Crystal record: LuRhPtAu (Pmmm)

This crystal was built from ScRhPtAu (Pmmm) by replacing Sc by Lu.

Method
We optimised the atoms and lattice with plane-wave r2SCAN in our DFT code, keeping the symmetry. For comparison we relaxed it with the hybrid HSE06 (our DFT code), PBEsol (our DFT code) and the machine-learned potential PET-MAD-S 1.6.

Computing times, on virtual CPUs of a shared AMD EPYC server
Method | k-points | One run
r2SCAN (our DFT code) | 10×10×10 | 64 s on 1 CPU
r2SCAN (VASP) | 10×10×10 | not given
PBEsol (our DFT code) | 10×10×10 | 46 s on 1 CPU
SCAN (VASP) | 10×10×10 | not given
SCAN+rVV10 (VASP) | 10×10×10 | not given
HISS (our DFT code) | 8×8×8 | 70 s on 4 CPUs
HSE06 (our DFT code) | 8×8×8 | 55 s on 4 CPUs
PET-MAD-S 1.6 | n/a | under 1 s on 1 CPU
One run is the wall time to compute the 4-atom cell from scratch, at fixed geometry with those k-points, plus any analysis of its bands, orbitals and charges, which differs between methods.

The Fermi velocity is from interpolated bands, which at times puts it 10 to 20% too low. HSE06 tends to make a metal's bands too wide and its moments too large, so a GGA is often nearer to measurement. The density of states is a broadened average over interpolated bands, and can be 20% or more from the value at the Fermi level itself.

Structure
The crystal is orthorhombic (Pmmm). Its primitive cell in extended XYZ format, in Å:
4
Lattice="3.9549 0 0 0 4.1082 0 0 0 4.1541" pbc="T T T"
Lu 0 0 0
Rh 1.977 2.054 0
Pt 1.977 0 2.077
Au 0 2.054 2.077

Properties
Property | r2SCAN | HSE06 | PBEsol | PET-MAD-S 1.6
Formation energy (eV/atom) | −0.863 | −0.919 | −0.796 | −0.874
Volume per atom (Å³) | 16.87 | 16.92 | 16.50 | 16.81
Bulk modulus (GPa) | n/a | 169 | 184 | 162
Density of states at E_F (states/eV per atom) | 0.71 | 0.47 | 0.79 | n/a
Shear modulus (GPa) | n/a | 76 | 83 | 69
Debye temperature from elasticity (K) | n/a | 279 | 289 | 266
Highest phonon at Γ (cm⁻¹) | 170 | 168 | 177 | 177
Mean Fermi velocity (10⁵ m/s) | 3.7 | 5.2 | 3.3 | n/a

It has no band gap in r2SCAN. It has none in HISS or HSE06 either.

Stability
At 0 K, r2SCAN finds no imaginary vibration at the zone centre.